ZrWSe4 (P4/mmm)

ZrWSe4 was built from ZrSnSe4 (P-4m2; itself made from ZrO2 by substitution) by replacing Sn by V, then replacing V by W.

Structure relaxed by PBEsol in the program GPAW. Relaxed separately: the machine-learned potential PET-OMat-S.

Computing times, on virtual CPUs of a shared server
Method | k-points | One run
PBEsol (GPAW) | 8×8×6 | 2.8 min on 2 CPUs
PET-OMat-S | n/a | under 1 s on 1 CPU
One run is the wall time to compute the 6-atom cell from scratch, at fixed geometry with those k-points, plus any analysis of its bands, orbitals and charges, which differs between methods.

The density of states is a broadened average over interpolated bands, and can be 20% or more from the value at the Fermi level itself.

Tetragonal, P4/mmm (No. 123), with a = 4.446 Å, c = 6.358 Å
Se 4i (0, 1/2, 0.234)
Zr 1d (1/2, 1/2, 1/2)
W 1a (0, 0, 0)

Method | Formation energy (eV/atom) | Volume per atom (Å³) | Density of states at E_F (states/eV per atom)
PBEsol | −0.381 | 20.95 | 0.95
PET-OMat-S | −0.394 | 22.21 | n/a

It has no band gap in PBEsol.

At 0 K, PET-OMat-S finds almost no stiffness against one strain.